ScTi2Si2 (P4/mbm)

This crystal was modelled from ScNb2Si2 (P4/mbm) by replacing Nb by Ti.

How was it computed?
We optimised the atoms and lattice with plane-wave r2SCAN in our DFT code, keeping the symmetry. For comparison we relaxed it with the hybrid HSE06 (our DFT code).

Computing times, on virtual CPUs of a shared AMD EPYC server
Method | k-points | One run
r2SCAN (our DFT code) | 5×5×10 | 50 s on 1 CPU
OFR2 (VASP) | 5×5×10 | not given
r2SCAN+SOC (our DFT code) | 5×5×10 | 83 s on 1 CPU
HSE12s (our DFT code) | 5×5×10 | 45 s on 6 CPUs
HSE06 (our DFT code) | 5×5×10 | 50 s on 6 CPUs
PBEsol+DMFT (w2dynamics) | 10×6×6 | not given
One run is the wall time to compute the 10-atom cell from scratch, at fixed geometry with those k-points, plus any analysis of its bands, orbitals and charges, which differs between methods. DMFT's k-points and times are for primitive cells, which can have fewer atoms, and one run covers its bands and all the iterations of its loop.

The resistivity is only the part that phonons cause in a perfect, ordered crystal, by the Boltzmann equation with harmonic phonons and no thermal expansion. In tests, half of 74 compounds measured 1.1 to 2 times r2SCAN's value, or 1.2 to 2.1 times PBEsol's, in part from their defects. A quarter measured more, carbides often several times as much, and a few about a third less than was computed. With a mean free path under about 3 nm a real metal's resistivity begins to saturate. That is left out, and may be why PBEsol puts titanium's and vanadium's about 25% high. Vanadium's is 60% high in r2SCAN, which makes its coupling too strong. The mean over directions is the inverse of the mean conductivity, and is near a polycrystal's value. HSE06 tends to make a metal's bands too wide and its moments too large, so a GGA is often nearer to measurement.

Where are the atoms?
data_ScTi2Si2
_symmetry_space_group_name_H-M 'P4/mbm'
_symmetry_Int_Tables_number 127
_cell_length_a 6.923
_cell_length_b 6.923
_cell_length_c 3.385
_cell_angle_alpha 90
_cell_angle_beta 90
_cell_angle_gamma 90
loop_
_atom_site_label
_atom_site_fract_x
_atom_site_fract_y
_atom_site_fract_z
Si1 0.1234 0.3766 0
Sc1 0 0 0
Ti1 0.3294 0.1706 0.5

What does the calculation predict?
Formation energy (eV/atom): r2SCAN gives −0.723, HSE06 gives −0.733
Volume per atom (Å³): r2SCAN gives 16.22, HSE06 gives 16.09
Resistivity from phonons at 300 K (mean over directions), in μΩ cm: r2SCAN gives 60.5

It has no band gap in r2SCAN, and the states at the Fermi level are mainly Ti d and Sc d. It has none in HSE12s or HSE06 either. Dynamical mean-field theory (PBEsol+DMFT in w2dynamics; U = 3.7 eV and J = 0.57 eV on Ti d) describes the paramagnet at 600 K. Such results depend on U and J. The paramagnet is a Fermi liquid. It has a mass enhancement of 1.1 and no large unscreened d moment.

What is known of its stability?
At 0 K, r2SCAN finds no imaginary vibration in a supercell of 160 atoms.